Relaxed structures: CoGe

In CoGe, a fraction x of the Ge atoms was replaced by Si. Every composition used one cell of 8 atoms with 4 of these sites, and the atoms and the lattice relaxed.

CoGe (C2/m), relaxed in BEEF-vdW (VASP):
{"group": "C2/m", "cell": {"a": 11.736, "b": 3.771, "c": 4.948, "beta": 99.51}, "sites": [["Co", "2a", 0, 0, 0], ["Co", "2c", 0, 0, 0.5], ["Co", "4i", 0.1969, 0, 0.3266], ["Ge", "4i", 0.0693, 0.5, 0.2812], ["Ge", "4i", 0.1834, 0, 0.8188]]}

CoGe (C2/m), relaxed in LDA (SIESTA):
{"group": "C2/m", "cell": {"a": 11.426, "b": 3.701, "c": 4.828, "beta": 99.79}, "sites": [["Co", "2a", 0, 0, 0], ["Co", "2c", 0, 0, 0.5], ["Co", "4i", 0.1982, 0, 0.3283], ["Ge", "4i", 0.0703, 0.5, 0.2827], ["Ge", "4i", 0.1829, 0, 0.8198]]}

Co4SiGe3 (Cm), relaxed in r2SCAN (VASP):
{"group": "Cm", "cell": {"a": 11.246, "b": 3.739, "c": 4.844, "beta": 100.97}, "sites": [["Co", "2a", 0.0017, 0, 0.5025], ["Co", "2a", 0.0031, 0, 0.9984], ["Co", "2a", 0.2026, 0, 0.3286], ["Co", "2a", 0.2945, 0.5, 0.6736], ["Ge", "2a", 0.0719, 0.5, 0.2897], ["Ge", "2a", 0.3128, 0.5, 0.1704], ["Ge", "2a", 0.4274, 0, 0.7135], ["Si", "2a", 0.186, 0, 0.8233]]}

Co4SiGe3 (Cm), relaxed in PBEsol (VASP):
{"group": "Cm", "cell": {"a": 11.217, "b": 3.733, "c": 4.832, "beta": 100.76}, "sites": [["Co", "2a", 0.0016, 0, 0.5024], ["Co", "2a", 0.003, 0, 0.9984], ["Co", "2a", 0.2027, 0, 0.3292], ["Co", "2a", 0.2945, 0.5, 0.673], ["Ge", "2a", 0.072, 0.5, 0.2889], ["Ge", "2a", 0.3138, 0.5, 0.1716], ["Ge", "2a", 0.4274, 0, 0.7143], ["Si", "2a", 0.185, 0, 0.8222]]}

Co4SiGe3 (Cm), relaxed in BEEF-vdW (VASP):
{"group": "Cm", "cell": {"a": 11.373, "b": 3.793, "c": 4.909, "beta": 100.88}, "sites": [["Co", "2a", 0.002, 0, 0.5029], ["Co", "2a", 0.0034, 0, 0.9982], ["Co", "2a", 0.2032, 0, 0.3286], ["Co", "2a", 0.2934, 0.5, 0.6735], ["Ge", "2a", 0.072, 0.5, 0.2895], ["Ge", "2a", 0.3134, 0.5, 0.1705], ["Ge", "2a", 0.4272, 0, 0.714], ["Si", "2a", 0.1855, 0, 0.8228]]}

Co4SiGe3 (Cm), relaxed in LDA (SIESTA):
{"group": "Cm", "cell": {"a": 11.148, "b": 3.719, "c": 4.792, "beta": 100.76}, "sites": [["Co", "2a", 0.0019, 0, 0.5029], ["Co", "2a", 0.0032, 0, 0.9983], ["Co", "2a", 0.2027, 0, 0.3301], ["Co", "2a", 0.2942, 0.5, 0.6723], ["Ge", "2a", 0.0722, 0.5, 0.2891], ["Ge", "2a", 0.3145, 0.5, 0.1722], ["Ge", "2a", 0.4268, 0, 0.7133], ["Si", "2a", 0.1844, 0, 0.8219]]}

Co2SiGe (Cm), relaxed in r2SCAN (VASP):
{"group": "Cm", "cell": {"a": 11.183, "b": 3.68, "c": 4.831, "beta": 100.81}, "sites": [["Co", "2a", 0.0001, 0, 0.5051], ["Co", "2a", 0.0023, 0, 0.9945], ["Co", "2a", 0.2029, 0, 0.3321], ["Co", "2a", 0.2986, 0.5, 0.6758], ["Ge", "2a", 0.0689, 0.5, 0.2863], ["Ge", "2a", 0.3134, 0.5, 0.1711], ["Si", "2a", 0.1869, 0, 0.823], ["Si", "2a", 0.4268, 0, 0.7121]]}

Co2SiGe (Cm), relaxed in PBEsol (VASP):
{"group": "Cm", "cell": {"a": 11.159, "b": 3.675, "c": 4.821, "beta": 100.65}, "sites": [["Co", "2a", 0.0024, 0, 0.9943], ["Co", "2a", 0.2031, 0, 0.3331], ["Co", "2a", 0.2986, 0.5, 0.6758], ["Co", "2a", 0.4999, 0.5, 0.5046], ["Ge", "2a", 0.069, 0.5, 0.2854], ["Ge", "2a", 0.3142, 0.5, 0.1724], ["Si", "2a", 0.1858, 0, 0.8221], ["Si", "2a", 0.4269, 0, 0.7124]]}

Co2SiGe (Cm), relaxed in BEEF-vdW (VASP):
{"group": "Cm", "cell": {"a": 11.306, "b": 3.722, "c": 4.896, "beta": 100.71}, "sites": [["Co", "2a", 0.0028, 0, 0.9936], ["Co", "2a", 0.2035, 0, 0.3332], ["Co", "2a", 0.2983, 0.5, 0.6765], ["Co", "2a", 0.4999, 0.5, 0.5053], ["Ge", "2a", 0.0684, 0.5, 0.2852], ["Ge", "2a", 0.3138, 0.5, 0.1713], ["Si", "2a", 0.1864, 0, 0.8225], ["Si", "2a", 0.4268, 0, 0.7125]]}

Co2SiGe (Cm), relaxed in LDA (SIESTA):
{"group": "Cm", "cell": {"a": 11.08, "b": 3.658, "c": 4.786, "beta": 100.69}, "sites": [["Co", "2a", 0.0002, 0, 0.5052], ["Co", "2a", 0.0025, 0, 0.9939], ["Co", "2a", 0.2033, 0, 0.3343], ["Co", "2a", 0.2985, 0.5, 0.6757], ["Ge", "2a", 0.0691, 0.5, 0.2851], ["Ge", "2a", 0.3147, 0.5, 0.173], ["Si", "2a", 0.1855, 0, 0.822], ["Si", "2a", 0.4263, 0, 0.7108]]}

Co4Si3Ge (Cm), relaxed in PBEsol (VASP):
{"group": "Cm", "cell": {"a": 11.145, "b": 3.612, "c": 4.796, "beta": 100.46}, "sites": [["Co", "2a", 0.001, 0, 0.5017], ["Co", "2a", 0.0029, 0, 0.9985], ["Co", "2a", 0.1988, 0, 0.3299], ["Co", "2a", 0.2988, 0.5, 0.6731], ["Ge", "2a", 0.3138, 0.5, 0.1722], ["Si", "2a", 0.0696, 0.5, 0.2875], ["Si", "2a", 0.1846, 0, 0.8205], ["Si", "2a", 0.4306, 0, 0.7167]]}

Co4Si3Ge (Cm), relaxed in BEEF-vdW (VASP):
{"group": "Cm", "cell": {"a": 11.31, "b": 3.644, "c": 4.865, "beta": 100.39}, "sites": [["Co", "2a", 0.0012, 0, 0.502], ["Co", "2a", 0.0032, 0, 0.9982], ["Co", "2a", 0.1982, 0, 0.3296], ["Co", "2a", 0.299, 0.5, 0.6737], ["Ge", "2a", 0.3135, 0.5, 0.1715], ["Si", "2a", 0.069, 0.5, 0.2866], ["Si", "2a", 0.1848, 0, 0.8206], ["Si", "2a", 0.4311, 0, 0.7177]]}

Co4Si3Ge (Cm), relaxed in LDA (SIESTA):
{"group": "Cm", "cell": {"a": 11.067, "b": 3.592, "c": 4.763, "beta": 100.52}, "sites": [["Co", "2a", 0.0012, 0, 0.502], ["Co", "2a", 0.003, 0, 0.9984], ["Co", "2a", 0.1988, 0, 0.3304], ["Co", "2a", 0.2986, 0.5, 0.6726], ["Ge", "2a", 0.314, 0.5, 0.1723], ["Si", "2a", 0.0697, 0.5, 0.288], ["Si", "2a", 0.1844, 0, 0.8203], ["Si", "2a", 0.4303, 0, 0.716]]}

CoSi (C2/m), relaxed in BEEF-vdW (VASP):
{"group": "C2/m", "cell": {"a": 10.958, "b": 3.668, "c": 4.822, "beta": 101.58}, "sites": [["Co", "2a", 0, 0, 0], ["Co", "2c", 0, 0, 0.5], ["Co", "4i", 0.2064, 0, 0.3273], ["Si", "4i", 0.0719, 0.5, 0.2905], ["Si", "4i", 0.1892, 0, 0.8329]]}

CoSi (C2/m), relaxed in LDA (SIESTA):
{"group": "C2/m", "cell": {"a": 10.788, "b": 3.61, "c": 4.721, "beta": 101.4}, "sites": [["Co", "2a", 0, 0, 0], ["Co", "2c", 0, 0, 0.5], ["Co", "4i", 0.2054, 0, 0.3277], ["Si", "4i", 0.0721, 0.5, 0.2906], ["Si", "4i", 0.1881, 0, 0.8303]]}
